Relaxed structures: S

Biaxial strain was applied to pure S in the (100) plane. Positive strain is tensile. The atoms and the rest of the lattice relaxed, so that the only stress is the imposed one.

S (P21/c), -1.2% biaxial strain in the (100) plane, relaxed in r2SCAN+D3(BJ) (VASP) (doubtful):
{"group": "P2_1/c", "cell": {"a": 9.818, "b": 7.605, "c": 9.213, "beta": 102.0}, "sites": [["S", "4e", 0.0367, 0.1128, 0.3331], ["S", "4e", 0.1214, 0.1784, 0.9581], ["S", "4e", 0.1838, 0.5883, 0.9024], ["S", "4e", 0.2772, 0.0878, 0.862], ["S", "4e", 0.2787, 0.624, 0.7351], ["S", "4e", 0.4341, 0.2214, 0.4301], ["S", "4e", 0.443, 0.0761, 0.2547]]}

S (P21/c), -1.2% biaxial strain in the (100) plane, relaxed in rev-vdW-DF2 (VASP):
{"group": "P2_1/c", "cell": {"a": 9.906, "b": 7.67, "c": 8.924, "beta": 102.13}, "sites": [["S", "4e", 0.0352, 0.1174, 0.3274], ["S", "4e", 0.1212, 0.1711, 0.9547], ["S", "4e", 0.1828, 0.5843, 0.9051], ["S", "4e", 0.277, 0.0864, 0.8516], ["S", "4e", 0.2774, 0.6258, 0.7315], ["S", "4e", 0.4324, 0.2211, 0.433], ["S", "4e", 0.4469, 0.0713, 0.2545]]}

S (P21/c), -2.4% biaxial strain in the (100) plane, relaxed in r2SCAN+D3(BJ) (VASP):
{"group": "P2_1/c", "cell": {"a": 9.934, "b": 7.513, "c": 9.102, "beta": 101.46}, "sites": [["S", "4e", 0.0386, 0.1133, 0.3319], ["S", "4e", 0.1222, 0.1751, 0.9574], ["S", "4e", 0.1828, 0.5907, 0.902], ["S", "4e", 0.2774, 0.0857, 0.8598], ["S", "4e", 0.2783, 0.6272, 0.7331], ["S", "4e", 0.4309, 0.2206, 0.431], ["S", "4e", 0.4424, 0.0725, 0.2548]]}

S (P21/c), -2.4% biaxial strain in the (100) plane, relaxed in rev-vdW-DF2 (VASP):
{"group": "P2_1/c", "cell": {"a": 10.032, "b": 7.577, "c": 8.816, "beta": 101.61}, "sites": [["S", "4e", 0.0372, 0.1194, 0.3266], ["S", "4e", 0.1229, 0.1666, 0.9544], ["S", "4e", 0.1813, 0.5858, 0.9047], ["S", "4e", 0.2764, 0.6286, 0.7296], ["S", "4e", 0.278, 0.0837, 0.8495], ["S", "4e", 0.4294, 0.2204, 0.4342], ["S", "4e", 0.4458, 0.0673, 0.255]]}

S (P21/c), -3.6% biaxial strain in the (100) plane, relaxed in r2SCAN+D3(BJ) (VASP):
{"group": "P2_1/c", "cell": {"a": 10.066, "b": 7.42, "c": 8.99, "beta": 100.77}, "sites": [["S", "4e", 0.0407, 0.114, 0.331], ["S", "4e", 0.1233, 0.1722, 0.9573], ["S", "4e", 0.1815, 0.5934, 0.9013], ["S", "4e", 0.2779, 0.6303, 0.7309], ["S", "4e", 0.278, 0.084, 0.8586], ["S", "4e", 0.4276, 0.2192, 0.4322], ["S", "4e", 0.4415, 0.0688, 0.2547]]}

S (P21/c), -3.6% biaxial strain in the (100) plane, relaxed in rev-vdW-DF2 (VASP):
{"group": "P2_1/c", "cell": {"a": 10.178, "b": 7.484, "c": 8.708, "beta": 100.81}, "sites": [["S", "4e", 0.0392, 0.1212, 0.3255], ["S", "4e", 0.1246, 0.1625, 0.9535], ["S", "4e", 0.1791, 0.588, 0.9035], ["S", "4e", 0.2752, 0.6316, 0.7268], ["S", "4e", 0.2794, 0.0824, 0.8473], ["S", "4e", 0.4257, 0.2181, 0.4354], ["S", "4e", 0.4444, 0.0623, 0.2549]]}

S (P21/c), -3.6% biaxial strain in the (100) plane, other dimensions held, relaxed in r2SCAN+D3(BJ) (VASP):
{"group": "P2_1/c", "cell": {"a": 9.694, "b": 7.42, "c": 8.99, "beta": 101.95}, "sites": [["S", "4e", 0.0346, 0.1116, 0.333], ["S", "4e", 0.1199, 0.1747, 0.9612], ["S", "4e", 0.1833, 0.5937, 0.9043], ["S", "4e", 0.2773, 0.0829, 0.8618], ["S", "4e", 0.2784, 0.6292, 0.7318], ["S", "4e", 0.4352, 0.2215, 0.4332], ["S", "4e", 0.4455, 0.0732, 0.2536]]}

S (P21/c), -3.6% biaxial strain in the (100) plane, other dimensions held, relaxed in rev-vdW-DF2 (VASP):
{"group": "P2_1/c", "cell": {"a": 9.778, "b": 7.484, "c": 8.708, "beta": 102.16}, "sites": [["S", "4e", 0.033, 0.1176, 0.3275], ["S", "4e", 0.1205, 0.1663, 0.9585], ["S", "4e", 0.1819, 0.5888, 0.9068], ["S", "4e", 0.2767, 0.6303, 0.7274], ["S", "4e", 0.2775, 0.0808, 0.851], ["S", "4e", 0.4336, 0.2215, 0.4362], ["S", "4e", 0.4493, 0.0684, 0.2532]]}
